Relaxed structures: ScTa2V

In ScTa2V, one Sc atom in 8 was replaced by Zr or Nb. All runs used one cell of 32 atoms, in which the atoms and the lattice relaxed.

ScTa2V (Pmm2), relaxed in PBE:
{"group": "Pmm2", "cell": {"a": 3.37, "b": 4.538, "c": 4.768}, "sites": [["Sc", "1c", 0.5, 0, 0.4548], ["Ta", "1b", 0, 0.5, 0.3531], ["Ta", "1d", 0.5, 0.5, 0.8919], ["V", "1a", 0, 0, 0.9667]]}

Nb substituting for Sc in ScTa2V (Pmm2), 1 in 8, spin-polarized, relaxed in PBE:
{"group": "Imm2", "cell": {"a": 9.514, "b": 13.328, "c": 9.149}, "sites": [["Nb", "2a", 0, 0, 0.7082], ["Sc", "2a", 0, 0, 0.2079], ["Sc", "2b", 0, 0.5, 0.2086], ["Sc", "2b", 0, 0.5, 0.7083], ["Sc", "4d", 0, 0.2505, 0.7085], ["Sc", "4d", 0, 0.253, 0.2085], ["Ta", "4c", 0.2498, 0, 0.4549], ["Ta", "4c", 0.2499, 0.5, 0.4616], ["Ta", "8e", 0.2397, 0.1202, 0.7083], ["Ta", "8e", 0.2474, 0.1265, 0.208], ["Ta", "8e", 0.2498, 0.2498, 0.4583], ["V", "4d", 0, 0.1174, 0.4674], ["V", "4d", 0, 0.1181, 0.9497], ["V", "4d", 0, 0.3736, 0.4606], ["V", "4d", 0, 0.3739, 0.9564]]}
